Relaxed structures: CuAlCl4

A uniaxial stress strained CuAlCl4 along [001]. Positive strain is tensile. Indices refer to the conventional cell of the ordered crystal (P-42c). The atoms and the rest of the lattice relaxed, so that the only stress is the imposed one.

CuAlCl4 (P-42c), relaxed in PBE+D3(BJ) (GPAW):
{"group": "P-42c", "cell": {"a": 5.312, "c": 10.094}, "sites": [["Al", "2d", 0, 0.5, 0.25], ["Cl", "8n", 0.2444, 0.2686, 0.3711], ["Cu", "2e", 0, 0, 0]]}

CuAlCl4 (P-42c), -0.5% uniaxial strain along [001], relaxed in PBEsol (VASP):
{"group": "P-42c", "cell": {"a": 5.415, "c": 9.827}, "sites": [["Al", "2d", 0, 0.5, 0.25], ["Cl", "8n", 0.2345, 0.2693, 0.374], ["Cu", "2e", 0, 0, 0]]}

CuAlCl4 (P-42c), -0.5% uniaxial strain along [001], relaxed in PBE+D3(BJ) (GPAW):
{"group": "P-42c", "cell": {"a": 5.325, "c": 10.044}, "sites": [["Al", "2d", 0, 0.5, 0.25], ["Cl", "8n", 0.2441, 0.2688, 0.3713], ["Cu", "2e", 0, 0, 0]]}

CuAlCl4 (P-42c), +0.5% uniaxial strain along [001], relaxed in PBEsol (VASP):
{"group": "P-42c", "cell": {"a": 5.387, "c": 9.925}, "sites": [["Al", "2d", 0, 0.5, 0.25], ["Cl", "8n", 0.2351, 0.2687, 0.3735], ["Cu", "2e", 0, 0, 0]]}

CuAlCl4 (P-42c), +0.5% uniaxial strain along [001], relaxed in PBE+D3(BJ) (GPAW):
{"group": "P-42c", "cell": {"a": 5.299, "c": 10.145}, "sites": [["Al", "2d", 0, 0.5, 0.25], ["Cl", "8n", 0.2446, 0.2683, 0.371], ["Cu", "2e", 0, 0, 0]]}

CuAlCl4 (P-42c), +1% uniaxial strain along [001], relaxed in PBEsol (VASP):
{"group": "P-42c", "cell": {"a": 5.373, "c": 9.975}, "sites": [["Al", "2d", 0, 0.5, 0.25], ["Cl", "8n", 0.2354, 0.2685, 0.3733], ["Cu", "2e", 0, 0, 0]]}

CuAlCl4 (P-42c), +1% uniaxial strain along [001], relaxed in PBE+D3(BJ) (GPAW):
{"group": "P-42c", "cell": {"a": 5.286, "c": 10.196}, "sites": [["Al", "2d", 0, 0.5, 0.25], ["Cl", "8n", 0.2448, 0.2681, 0.3708], ["Cu", "2e", 0, 0, 0]]}

CuAlCl4 (P-42c), +1% uniaxial strain along [001], other dimensions held, relaxed in PBEsol (VASP):
{"group": "P-42c", "cell": {"a": 5.401, "c": 9.975}, "sites": [["Al", "2d", 0, 0.5, 0.25], ["Cl", "8n", 0.2334, 0.2689, 0.3735], ["Cu", "2e", 0, 0, 0]]}

CuAlCl4 (P-42c), +1% uniaxial strain along [001], other dimensions held, relaxed in PBE+D3(BJ) (GPAW):
{"group": "P-42c", "cell": {"a": 5.312, "c": 10.196}, "sites": [["Al", "2d", 0, 0.5, 0.25], ["Cl", "8n", 0.2431, 0.2686, 0.3709], ["Cu", "2e", 0, 0, 0]]}
